Relaxed structures: MoN

In MoN, every N atom was replaced by C or P. Each began in the structure of MoN, and the atoms and the lattice relaxed within its symmetry.

MoC (P63/mmc), held on the lattice of MoN, relaxed in PBEsol:
{"group": "P6_3/mmc", "cell": {"a": 2.831, "c": 11.305}, "sites": [["C", "4f", "1/3", "2/3", 0.1269], ["Mo", "2a", 0, 0, 0], ["Mo", "2b", 0, 0, 0.25]]}
